Relaxed structures: NbMo2Se4Te2

A uniaxial stress strained NbMo2Se4Te2 along [11-20]. Positive strain is tensile. Indices refer to the conventional cell of the ordered crystal (P-6m2). The atoms and the rest of the lattice relaxed, so that the only stress is the imposed one.

NbMo2Se4Te2 (P-6m2), -0.8% uniaxial strain along [11-20], spin-polarized, relaxed in r2SCAN+D3(BJ) (VASP):
{"group": "Amm2", "cell": {"a": 20.955, "b": 3.354, "c": 5.878}, "sites": [["Mo", "4c", 0.332, 0, 0.6665], ["Nb", "2a", 0, 0, 0.9998], ["Se", "4c", 0.254, 0, 0.9992], ["Se", "4c", 0.41, 0, 0.9992], ["Te", "4c", 0.0946, 0, 0.6686]]}

NbMo2Se4Te2 (P-6m2), -0.8% uniaxial strain along [11-20], spin-polarized, relaxed in rev-vdW-DF2 (VASP):
{"group": "Amm2", "cell": {"a": 20.984, "b": 3.352, "c": 5.88}, "sites": [["Mo", "4c", 0.3316, 0, 0.6666], ["Nb", "2a", 0, 0, 0.9992], ["Se", "4c", 0.2527, 0, 0.9991], ["Se", "4c", 0.4103, 0, 0.9991], ["Te", "4c", 0.0954, 0, 0.6689]]}

NbMo2Se4Te2 (P-6m2), +0.8% uniaxial strain along [11-20], spin-polarized, relaxed in r2SCAN+D3(BJ) (VASP):
{"group": "Amm2", "cell": {"a": 20.912, "b": 3.408, "c": 5.834}, "sites": [["Mo", "4c", 0.3319, 0, 0.3334], ["Nb", "2a", 0, 0, 0.9994], ["Se", "4c", 0.2539, 0, 0.9993], ["Se", "4c", 0.4098, 0, 0.9993], ["Te", "4c", 0.0945, 0, 0.3349]]}

NbMo2Se4Te2 (P-6m2), +0.8% uniaxial strain along [11-20], spin-polarized, relaxed in rev-vdW-DF2 (VASP):
{"group": "Amm2", "cell": {"a": 20.952, "b": 3.406, "c": 5.822}, "sites": [["Mo", "4c", 0.3315, 0, 0.3333], ["Nb", "2a", 0, 0, 0.999], ["Se", "4c", 0.2527, 0, 0.9991], ["Se", "4c", 0.4102, 0, 0.9991], ["Te", "4c", 0.0953, 0, 0.3358]]}

NbMo2Se4Te2 (P-6m2), +1.6% uniaxial strain along [11-20], spin-polarized, relaxed in r2SCAN+D3(BJ) (VASP) (doubtful):
{"group": "Amm2", "cell": {"a": 20.888, "b": 3.435, "c": 5.806}, "sites": [["Mo", "4c", 0.3318, 0, 0.3332], ["Nb", "2a", 0, 0, 0.9979], ["Se", "4c", 0.2538, 0, 0.9984], ["Se", "4c", 0.4097, 0, 0.9984], ["Te", "4c", 0.0944, 0, 0.3378]]}

NbMo2Se4Te2 (P-6m2), +1.6% uniaxial strain along [11-20], spin-polarized, relaxed in rev-vdW-DF2 (VASP):
{"group": "Amm2", "cell": {"a": 20.94, "b": 3.433, "c": 5.787}, "sites": [["Mo", "4c", 0.3315, 0, 0.3333], ["Nb", "2a", 0, 0, 0.9982], ["Se", "4c", 0.2527, 0, 0.9981], ["Se", "4c", 0.4102, 0, 0.9981], ["Te", "4c", 0.0952, 0, 0.338]]}

NbMo2Se4Te2 (P-6m2), +1.6% uniaxial strain along [11-20], other dimensions held, spin-polarized, relaxed in r2SCAN+D3(BJ) (VASP):
{"group": "Amm2", "cell": {"a": 20.937, "b": 3.435, "c": 5.856}, "sites": [["Mo", "4c", 0.3313, 0, 0.3331], ["Nb", "2a", 0, 0, 0.999], ["Se", "4c", 0.2537, 0, 0.9989], ["Se", "4c", 0.4088, 0, 0.9989], ["Te", "4c", 0.0938, 0, 0.3363]]}

NbMo2Se4Te2 (P-6m2), +1.6% uniaxial strain along [11-20], other dimensions held, spin-polarized, relaxed in rev-vdW-DF2 (VASP):
{"group": "Amm2", "cell": {"a": 20.97, "b": 3.433, "c": 5.852}, "sites": [["Mo", "4c", 0.3312, 0, 0.3332], ["Nb", "2a", 0, 0, 0.9985], ["Se", "4c", 0.2528, 0, 0.9988], ["Se", "4c", 0.4095, 0, 0.9988], ["Te", "4c", 0.0946, 0, 0.3365]]}
